Computed properties of TiReSTe3 (P3m1)

TiReSTe3 was derived from ZrTaSTe3 (P3m1; itself made from ZrTaTe4 by substitution) by replacing Zr by Ti, then replacing Ta by Re.

We optimised the atoms and lattice with plane-wave rVV10 in our DFT code, keeping the symmetry. We then ran the hybrid HSE06 (our DFT code) on the result. For comparison we relaxed it with r2SCAN+rVV10 (VASP).

Computing times, on virtual CPUs of a shared AMD EPYC server
Method | k-points | One run
rVV10 (our DFT code) | 12×12×3 | 70 s on 1 CPU
r2SCAN+rVV10 (VASP) | 12×12×3 | not given
OFR2 (VASP) | 12×12×3 | not given
HSE06 (our DFT code) | 10×10×3 | 2.3 min on 6 CPUs
PBEsol+DMFT (w2dynamics) | 10×10×4 | not given
One run is the wall time to compute the 6-atom cell from scratch, at fixed geometry with those k-points, plus any analysis of its bands, orbitals and charges, which differs between methods. DMFT's k-points and times are for primitive cells, which can have fewer atoms, and one run covers its bands and all the iterations of its loop.

A machine-learned potential finds that this structure, once disturbed, distorts and gains at least 116 meV per atom. The formation energy's elemental references include the S8 molecule. HSE06 tends to make a metal's bands too wide and its moments too large, so a GGA is often nearer to measurement. The density of states is a broadened average over interpolated bands, and can be 20% or more from the value at the Fermi level itself. The geometry comes from the rVV10 functional, which tends to make lattice constants too large, by up to about 3%.

The crystal is trigonal (P3m1). Its primitive cell in POSCAR format:
TiReSTe3
1.0
1.8674 -3.2344 0
1.8674 3.2344 0
0 0 12.7706
S Ti Te Re
1 1 3 1
Direct
0.3333 0.6667 0.8928
0 0 0.5102
0.3333 0.6667 0.3722
0.6667 0.3333 0.6491
0.6667 0.3333 0.1099
0 0 0.9657

Method | Formation energy (eV/atom) | Volume per atom (Å³) | Density of states at E_F (states/eV per atom)
rVV10 | −0.281 | 25.71 | 0.68
HSE06 | n/a | n/a | 0.46
r2SCAN+rVV10 | −0.392 | 25.12 | 0.56

It has no band gap in rVV10, and the states at the Fermi level are mainly Re d and Ti d. It has none in HSE06 either. Local-orbital LDA in the program SIESTA disagrees on the volume per atom, giving 23.25 Å³. Dynamical mean-field theory (PBEsol+DMFT in w2dynamics; U = 3.7 eV and J = 0.57 eV on Ti d; a static U of 3 eV on S p and 2 eV on Te p) describes the paramagnet at 600 K. Such results depend on U and J, and some true Mott insulators stay metals. The paramagnet is a Fermi liquid. It has a mass enhancement of 1.1 and no large unscreened d moment.